Na4FeB2O6 (Pnnm)

The starting structure is that of Li4FeB2O6 (Pnnm), with Li replaced by Na.

VASP relaxed the atoms and the lattice in PBE+U, with PBE PAW potentials (B, O, Na_pv, Fe_pv), a 520 eV cutoff, Gaussian smearing of 0.05 eV, U = 5.3 eV on Fe d and 3×2×7 k-points along the computed cell's own vectors. r2SCAN was run once at that geometry, with no U, from the same starting spins. The spins are collinear and spin–orbit coupling is left out, so no moment has an orbital part. An atom's moment is the part within a sphere round it, so the atoms' moments needn't add up to the cell's. In a test, such moments on V to Ni lay typically 0.2 to 0.4 μB from measured ordered moments. In a test, a search of spin orders like the one below ended with antiparallel spins for three in four known antiferromagnets, and with parallel ones for seven in eight ferromagnets.

Computing times, on virtual CPUs of a shared server
Method | k-points | Work | Runs | Total CPU time
PBE+U (VASP) | 3×2×7 | 1 cell of 26 atoms, relaxed | 3 | 1.7 h
r2SCAN (VASP) | 3×2×7 | 1 cell of 26 atoms, fixed geometry | 1 | 58 min
A total includes any relaxation, mostly from another method's geometry, and further runs for band edges, spin states, other properties or references, whose cells and meshes can differ.

The atoms moved far, or the cell changed much in shape, as it relaxed. So its bonds may not be those of the starting structure. The PBE+U formation energy is against the pure elements, each relaxed by the same method but with no U on Fe. It includes the fitted corrections of Wang et al. (2021) that the Materials Project uses: −0.687 eV for each O and −2.256 eV for each Fe. In a test on known compounds, such values lay typically 0.05 eV per atom from measured enthalpies, and over 0.18 in one case of ten. It doesn't show whether the crystal is stable against other compounds.

The crystal is orthorhombic (Pnnm). Its 26-atom cell in POSCAR format:
Na4FeB2O6
1.0
8.7358 0 0
0 11.4448 0
0 0 3.2879
B O Na Fe
4 12 8 2
Direct
0.7303 0.8395 0.5
0.2303 0.6605 0
0.7697 0.3395 0
0.2697 0.1605 0.5
0.5955 0.9151 0.5
0.0955 0.5849 0
0.9045 0.4151 0
0.4045 0.0849 0.5
0.2078 0.7798 0
0.7078 0.7202 0.5
0.2922 0.2798 0.5
0.7922 0.2202 0
0.8716 0.8893 0.5
0.3716 0.6107 0
0.6284 0.3893 0
0.1284 0.1107 0.5
0.137 0.9131 0.5
0.637 0.5869 0
0.363 0.4131 0
0.863 0.0869 0.5
0.9329 0.7519 0
0.4329 0.7481 0.5
0.5671 0.2519 0.5
0.0671 0.2481 0
0.5 0 0
0 0.5 0.5

Spin moments in μB, in the same order of atoms:
PBE+U: 0.00 0.00 0.00 0.00 0.06 0.06 0.06 0.06 0.00 0.00 0.00 0.00 0.00 0.00 0.00 0.00 0.00 0.00 0.00 0.00 0.00 0.00 0.00 0.00 3.75 3.75
r2SCAN: 0.00 0.00 0.00 0.00 0.12 0.12 0.12 0.12 0.00 0.00 0.00 0.00 0.00 0.00 0.00 0.00 0.00 0.00 0.00 0.00 0.00 0.00 0.00 0.00 3.66 3.66

Property | Method and value
Net spin moment of the 26-atom cell | PBE+U gives 8.00 μB, r2SCAN gives 8.00 μB
Formation energy | PBE+U gives −2.214 eV/atom
Volume | PBE+U gives 12.64 Å³ per atom

In PBE+U the state given has parallel spins, and a gap at the computed k-points. Its spins started with sizes of 5 μB on Fe. The crystal was first relaxed from a start with parallel spins, and one other pattern of signs was then tried at that geometry. The first state is the one given. The other had antiparallel spins that cancel, and lay within 1 meV per atom of Fe of it, above or below. So small a difference leaves the true order open. The relaxation kept the symmetry of the atoms and their starting spins. Any distortions of under 0.02 Å were then averaged out.